Relaxed structures: Pb3Zn3SeTe5

In Pb3Zn3SeTe5, every Pb atom was replaced by Cd, Sn or Eu. Each began in the structure of Pb3Zn3SeTe5, and the atoms and the lattice relaxed within its symmetry.

Pb3Zn3SeTe5 (P2/m), unstable to distortion according to a learned potential, relaxed in PBEsol (VASP):
{"group": "P2/m", "cell": {"a": 7.413, "b": 4.259, "c": 10.295, "beta": 91.87}, "sites": [["Pb", "1h", 0.5, 0.5, 0.5], ["Pb", "2m", 0.3217, 0, 0.1731], ["Se", "1a", 0, 0, 0], ["Te", "1e", 0.5, 0.5, 0], ["Te", "2m", 0.2946, 0, 0.6787], ["Te", "2n", 0.1271, 0.5, 0.3411], ["Zn", "1c", 0, 0, 0.5], ["Zn", "2n", 0.1587, 0.5, 0.8478]]}

Pb3Zn3SeTe5 (P2/m), unstable to distortion according to a learned potential, relaxed in LDA (SIESTA):
{"group": "P2/m", "cell": {"a": 7.385, "b": 4.233, "c": 10.259, "beta": 91.37}, "sites": [["Pb", "1h", 0.5, 0.5, 0.5], ["Pb", "2m", 0.3233, 0, 0.1741], ["Se", "1a", 0, 0, 0], ["Te", "1e", 0.5, 0.5, 0], ["Te", "2m", 0.2945, 0, 0.681], ["Te", "2n", 0.1271, 0.5, 0.3419], ["Zn", "1c", 0, 0, 0.5], ["Zn", "2n", 0.1576, 0.5, 0.8505]]}

Cd3Zn3SeTe5 (P2/m), unstable to distortion according to a learned potential, relaxed in PBEsol (VASP):
{"group": "P2/m", "cell": {"a": 7.081, "b": 4.076, "c": 10.093, "beta": 90.94}, "sites": [["Cd", "1h", 0.5, 0.5, 0.5], ["Cd", "2m", 0.3227, 0, 0.1701], ["Se", "1a", 0, 0, 0], ["Te", "1e", 0.5, 0.5, 0], ["Te", "2m", 0.321, 0, 0.6666], ["Te", "2n", 0.1326, 0.5, 0.3297], ["Zn", "1c", 0, 0, 0.5], ["Zn", "2n", 0.151, 0.5, 0.8559]]}

Cd3Zn3SeTe5 (P2/m), unstable to distortion according to a learned potential, relaxed in LDA (SIESTA):
{"group": "P2/m", "cell": {"a": 7.041, "b": 4.045, "c": 9.996, "beta": 90.61}, "sites": [["Cd", "1h", 0.5, 0.5, 0.5], ["Cd", "2m", 0.3226, 0, 0.1682], ["Se", "1a", 0, 0, 0], ["Te", "1e", 0.5, 0.5, 0], ["Te", "2m", 0.3184, 0, 0.6705], ["Te", "2n", 0.1422, 0.5, 0.3318], ["Zn", "1c", 0, 0, 0.5], ["Zn", "2n", 0.1535, 0.5, 0.8518]]}

Sn3Zn3SeTe5 (P2/m), unstable to distortion according to a learned potential, relaxed in PBEsol (VASP):
{"group": "P2/m", "cell": {"a": 7.226, "b": 4.209, "c": 10.207, "beta": 91.27}, "sites": [["Se", "1a", 0, 0, 0], ["Sn", "1h", 0.5, 0.5, 0.5], ["Sn", "2m", 0.3217, 0, 0.1705], ["Te", "1e", 0.5, 0.5, 0], ["Te", "2m", 0.3072, 0, 0.6759], ["Te", "2n", 0.1353, 0.5, 0.3381], ["Zn", "1c", 0, 0, 0.5], ["Zn", "2n", 0.1583, 0.5, 0.8508]]}

Sn3Zn3SeTe5 (P2/m), unstable to distortion according to a learned potential, relaxed in LDA (SIESTA):
{"group": "P2/m", "cell": {"a": 7.216, "b": 4.193, "c": 10.185, "beta": 90.79}, "sites": [["Se", "1a", 0, 0, 0], ["Sn", "1h", 0.5, 0.5, 0.5], ["Sn", "2m", 0.3228, 0, 0.1711], ["Te", "1e", 0.5, 0.5, 0], ["Te", "2m", 0.3058, 0, 0.6783], ["Te", "2n", 0.1346, 0.5, 0.3393], ["Zn", "1c", 0, 0, 0.5], ["Zn", "2n", 0.1581, 0.5, 0.8512]]}

Sn3Zn3SeTe5 (P2/m), held on the lattice of Pb3Zn3SeTe5, relaxed in r2SCAN (VASP):
{"group": "P2/m", "cell": {"a": 7.513, "b": 4.336, "c": 10.419, "beta": 92.16}, "sites": [["Se", "1a", 0, 0, 0], ["Sn", "1h", 0.5, 0.5, 0.5], ["Sn", "2m", 0.3154, 0, 0.1647], ["Te", "1e", 0.5, 0.5, 0], ["Te", "2m", 0.3051, 0, 0.6724], ["Te", "2n", 0.1381, 0.5, 0.3357], ["Zn", "1c", 0, 0, 0.5], ["Zn", "2n", 0.1635, 0.5, 0.8394]]}

Sn3Zn3SeTe5 (P2/m), held on the lattice of Pb3Zn3SeTe5, relaxed in PBEsol (VASP):
{"group": "P2/m", "cell": {"a": 7.409, "b": 4.261, "c": 10.299, "beta": 91.8}, "sites": [["Se", "1a", 0, 0, 0], ["Sn", "1h", 0.5, 0.5, 0.5], ["Sn", "2m", 0.3202, 0, 0.1689], ["Te", "1e", 0.5, 0.5, 0], ["Te", "2m", 0.3068, 0, 0.6745], ["Te", "2n", 0.1359, 0.5, 0.3376], ["Zn", "1c", 0, 0, 0.5], ["Zn", "2n", 0.1588, 0.5, 0.848]]}

Sn3Zn3SeTe5 (P2/m), held on the lattice of Pb3Zn3SeTe5, relaxed in LDA (SIESTA):
{"group": "P2/m", "cell": {"a": 7.379, "b": 4.232, "c": 10.266, "beta": 91.29}, "sites": [["Se", "1a", 0, 0, 0], ["Sn", "1h", 0.5, 0.5, 0.5], ["Sn", "2m", 0.322, 0, 0.1701], ["Te", "1e", 0.5, 0.5, 0], ["Te", "2m", 0.3055, 0, 0.6776], ["Te", "2n", 0.1351, 0.5, 0.3389], ["Zn", "1c", 0, 0, 0.5], ["Zn", "2n", 0.1578, 0.5, 0.8497]]}
